Relaxed structures: In2GaAl2P5

In In2GaAl2P5, every P atom was replaced by N, As or Sb. Each began in the structure of In2GaAl2P5, and the atoms and the lattice relaxed within its symmetry.

In2GaAl2P5 (R3m), relaxed in r2SCAN:
{"group": "R3m", "cell": {"a": 3.988, "c": 49.01}, "sites": [["Al", "3a", 0, 0, 0.6015], ["Al", "3a", 0, 0, 0.9984], ["Ga", "3a", 0, 0, 0.8001], ["In", "3a", 0, 0, 0.201], ["In", "3a", 0, 0, 0.3996], ["P", "3a", 0, 0, 0.0465], ["P", "3a", 0, 0, 0.2532], ["P", "3a", 0, 0, 0.4516], ["P", "3a", 0, 0, 0.65], ["P", "3a", 0, 0, 0.8481]]}

In2GaAl2P5 (R3m), relaxed in r2SCAN+D3(BJ)-ATM:
{"group": "R3m", "cell": {"a": 3.973, "c": 48.847}, "sites": [["Al", "3a", 0, 0, 0.0016], ["Al", "3a", 0, 0, 0.3985], ["Ga", "3a", 0, 0, 0.2], ["In", "3a", 0, 0, 0.6004], ["In", "3a", 0, 0, 0.7989], ["P", "3a", 0, 0, 0.152], ["P", "3a", 0, 0, 0.35], ["P", "3a", 0, 0, 0.5483], ["P", "3a", 0, 0, 0.7468], ["P", "3a", 0, 0, 0.9536]]}

In2GaAl2P5 (R3m), relaxed in HISS:
{"group": "R3m", "cell": {"a": 3.967, "c": 48.74}, "sites": [["Al", "3a", 0, 0, 0.6015], ["Al", "3a", 0, 0, 0.9985], ["Ga", "3a", 0, 0, 0.8], ["In", "3a", 0, 0, 0.2009], ["In", "3a", 0, 0, 0.3996], ["P", "3a", 0, 0, 0.0467], ["P", "3a", 0, 0, 0.253], ["P", "3a", 0, 0, 0.4516], ["P", "3a", 0, 0, 0.65], ["P", "3a", 0, 0, 0.8481]]}

In2GaAl2N5 (R3m), relaxed in r2SCAN:
{"group": "R3m", "cell": {"a": 3.277, "c": 40.693}, "sites": [["Al", "3a", 0, 0, 0.0025], ["Al", "3a", 0, 0, 0.3966], ["Ga", "3a", 0, 0, 0.1997], ["In", "3a", 0, 0, 0.6016], ["In", "3a", 0, 0, 0.7975], ["N", "3a", 0, 0, 0.1526], ["N", "3a", 0, 0, 0.3503], ["N", "3a", 0, 0, 0.5483], ["N", "3a", 0, 0, 0.7439], ["N", "3a", 0, 0, 0.9569]]}

In2GaAl2N5 (R3m), relaxed in r2SCAN+D3(BJ)-ATM:
{"group": "R3m", "cell": {"a": 3.269, "c": 40.614}, "sites": [["Al", "3a", 0, 0, 0.0025], ["Al", "3a", 0, 0, 0.3966], ["Ga", "3a", 0, 0, 0.1997], ["In", "3a", 0, 0, 0.6016], ["In", "3a", 0, 0, 0.7974], ["N", "3a", 0, 0, 0.1527], ["N", "3a", 0, 0, 0.3503], ["N", "3a", 0, 0, 0.5484], ["N", "3a", 0, 0, 0.7439], ["N", "3a", 0, 0, 0.9569]]}

In2GaAl2N5 (R3m), relaxed in HISS:
{"group": "R3m", "cell": {"a": 3.256, "c": 40.301}, "sites": [["Al", "3a", 0, 0, 0.6033], ["Al", "3a", 0, 0, 0.9977], ["Ga", "3a", 0, 0, 0.8003], ["In", "3a", 0, 0, 0.2023], ["In", "3a", 0, 0, 0.3983], ["N", "3a", 0, 0, 0.0436], ["N", "3a", 0, 0, 0.2557], ["N", "3a", 0, 0, 0.4515], ["N", "3a", 0, 0, 0.6498], ["N", "3a", 0, 0, 0.8476]]}

In2GaAl2As5 (R3m), relaxed in r2SCAN:
{"group": "R3m", "cell": {"a": 4.132, "c": 50.764}, "sites": [["Al", "3a", 0, 0, 0.6014], ["Al", "3a", 0, 0, 0.9985], ["As", "3a", 0, 0, 0.0466], ["As", "3a", 0, 0, 0.2531], ["As", "3a", 0, 0, 0.4515], ["As", "3a", 0, 0, 0.65], ["As", "3a", 0, 0, 0.8482], ["Ga", "3a", 0, 0, 0.8001], ["In", "3a", 0, 0, 0.2011], ["In", "3a", 0, 0, 0.3995]]}

In2GaAl2As5 (R3m), relaxed in r2SCAN+D3(BJ)-ATM:
{"group": "R3m", "cell": {"a": 4.116, "c": 50.581}, "sites": [["Al", "3a", 0, 0, 0.0016], ["Al", "3a", 0, 0, 0.3986], ["As", "3a", 0, 0, 0.1518], ["As", "3a", 0, 0, 0.35], ["As", "3a", 0, 0, 0.5485], ["As", "3a", 0, 0, 0.7468], ["As", "3a", 0, 0, 0.9535], ["Ga", "3a", 0, 0, 0.2], ["In", "3a", 0, 0, 0.6004], ["In", "3a", 0, 0, 0.7989]]}

In2GaAl2As5 (R3m), relaxed in HISS:
{"group": "R3m", "cell": {"a": 4.111, "c": 50.496}, "sites": [["Al", "3a", 0, 0, 0.6014], ["Al", "3a", 0, 0, 0.9986], ["As", "3a", 0, 0, 0.0468], ["As", "3a", 0, 0, 0.2529], ["As", "3a", 0, 0, 0.4515], ["As", "3a", 0, 0, 0.65], ["As", "3a", 0, 0, 0.8483], ["Ga", "3a", 0, 0, 0.8], ["In", "3a", 0, 0, 0.2009], ["In", "3a", 0, 0, 0.3996]]}

In2GaAl2Sb5 (R3m), relaxed in r2SCAN:
{"group": "R3m", "cell": {"a": 4.468, "c": 54.779}, "sites": [["Al", "3a", 0, 0, 0.6011], ["Al", "3a", 0, 0, 0.9987], ["Ga", "3a", 0, 0, 0.8], ["In", "3a", 0, 0, 0.2007], ["In", "3a", 0, 0, 0.3998], ["Sb", "3a", 0, 0, 0.0474], ["Sb", "3a", 0, 0, 0.2525], ["Sb", "3a", 0, 0, 0.4515], ["Sb", "3a", 0, 0, 0.65], ["Sb", "3a", 0, 0, 0.8484]]}

In2GaAl2Sb5 (R3m), relaxed in r2SCAN+D3(BJ)-ATM:
{"group": "R3m", "cell": {"a": 4.449, "c": 54.556}, "sites": [["Al", "3a", 0, 0, 0.0013], ["Al", "3a", 0, 0, 0.399], ["Ga", "3a", 0, 0, 0.2], ["In", "3a", 0, 0, 0.6002], ["In", "3a", 0, 0, 0.7992], ["Sb", "3a", 0, 0, 0.1516], ["Sb", "3a", 0, 0, 0.35], ["Sb", "3a", 0, 0, 0.5485], ["Sb", "3a", 0, 0, 0.7475], ["Sb", "3a", 0, 0, 0.9527]]}

In2GaAl2Sb5 (R3m), relaxed in HISS:
{"group": "R3m", "cell": {"a": 4.437, "c": 54.471}, "sites": [["Al", "3a", 0, 0, 0.0012], ["Al", "3a", 0, 0, 0.399], ["Ga", "3a", 0, 0, 0.2], ["In", "3a", 0, 0, 0.6001], ["In", "3a", 0, 0, 0.7993], ["Sb", "3a", 0, 0, 0.1516], ["Sb", "3a", 0, 0, 0.35], ["Sb", "3a", 0, 0, 0.5486], ["Sb", "3a", 0, 0, 0.7477], ["Sb", "3a", 0, 0, 0.9525]]}

In2GaAl2As5 (R3m), held on the lattice of In2GaAl2P5, relaxed in r2SCAN:
{"group": "R3m", "cell": {"a": 3.988, "c": 49.011}, "sites": [["Al", "3a", 0, 0, 0.6013], ["Al", "3a", 0, 0, 0.9981], ["As", "3a", 0, 0, 0.0463], ["As", "3a", 0, 0, 0.2534], ["As", "3a", 0, 0, 0.4517], ["As", "3a", 0, 0, 0.65], ["As", "3a", 0, 0, 0.848], ["Ga", "3a", 0, 0, 0.7998], ["In", "3a", 0, 0, 0.2015], ["In", "3a", 0, 0, 0.3998]]}

In2GaAl2As5 (R3m), held on the lattice of In2GaAl2P5, relaxed in r2SCAN+D3(BJ)-ATM:
{"group": "R3m", "cell": {"a": 3.973, "c": 48.847}, "sites": [["Al", "3a", 0, 0, 0.6013], ["Al", "3a", 0, 0, 0.9981], ["As", "3a", 0, 0, 0.0462], ["As", "3a", 0, 0, 0.2534], ["As", "3a", 0, 0, 0.4517], ["As", "3a", 0, 0, 0.65], ["As", "3a", 0, 0, 0.848], ["Ga", "3a", 0, 0, 0.7998], ["In", "3a", 0, 0, 0.2015], ["In", "3a", 0, 0, 0.3999]]}

In2GaAl2As5 (R3m), held on the lattice of In2GaAl2P5, relaxed in HISS:
{"group": "R3m", "cell": {"a": 3.967, "c": 48.741}, "sites": [["Al", "3a", 0, 0, 0.0018], ["Al", "3a", 0, 0, 0.3987], ["As", "3a", 0, 0, 0.1519], ["As", "3a", 0, 0, 0.35], ["As", "3a", 0, 0, 0.5483], ["As", "3a", 0, 0, 0.7468], ["As", "3a", 0, 0, 0.9535], ["Ga", "3a", 0, 0, 0.2002], ["In", "3a", 0, 0, 0.6002], ["In", "3a", 0, 0, 0.7987]]}
